Relaxed structures: InSbNi2O6

In InSbNi2O6, one In atom in 4 was replaced by Ti or Sn. All runs used one cell of 40 atoms, in which the atoms and the lattice relaxed.

Ti substituting for In in InSbNi2O6 (R3), 1 in 4, spin-polarized, relaxed in PBEsol (VASP):
{"group": "R3", "cell": {"a": 10.364, "c": 13.984}, "sites": [["In", "9b", 0.0001, 0.4992, 0.2068], ["Ni", "3a", 0, 0, 0.0012], ["Ni", "3a", 0, 0, 0.4964], ["Ni", "9b", 0.0025, 0.5021, 0.0007], ["Ni", "9b", 0.1672, 0.8281, 0.8282], ["O", "9b", 0.0031, 0.8512, 0.0962], ["O", "9b", 0.0111, 0.3354, 0.4253], ["O", "9b", 0.0128, 0.8356, 0.4282], ["O", "9b", 0.0262, 0.6803, 0.9331], ["O", "9b", 0.0306, 0.1856, 0.9309], ["O", "9b", 0.1545, 0.0154, 0.5985], ["O", "9b", 0.1631, 0.6769, 0.427], ["O", "9b", 0.1719, 0.0126, 0.2632], ["Sb", "3a", 0, 0, 0.6979], ["Sb", "9b", 0.1669, 0.8319, 0.031], ["Ti", "3a", 0, 0, 0.2025]]}

Sn substituting for In in InSbNi2O6 (R3), 1 in 4, spin-polarized, relaxed in PBEsol (VASP):
{"group": "R3", "cell": {"a": 10.43, "c": 14.0}, "sites": [["In", "9b", 0.0011, 0.5007, 0.2071], ["Ni", "3a", 0, 0, 0.496], ["Ni", "3a", 0, 0, 0.9984], ["Ni", "9b", 0.0001, 0.5013, 0.0012], ["Ni", "9b", 0.0017, 0.5005, 0.4954], ["O", "9b", 0.0127, 0.8358, 0.4268], ["O", "9b", 0.0132, 0.3357, 0.4261], ["O", "9b", 0.0274, 0.6815, 0.9325], ["O", "9b", 0.0279, 0.1827, 0.9316], ["O", "9b", 0.1531, 0.0146, 0.5985], ["O", "9b", 0.154, 0.1518, 0.0956], ["O", "9b", 0.1585, 0.4791, 0.9303], ["O", "9b", 0.1651, 0.677, 0.4268], ["Sb", "3a", 0, 0, 0.6974], ["Sb", "9b", 0.1667, 0.334, 0.0315], ["Sn", "3a", 0, 0, 0.203]]}
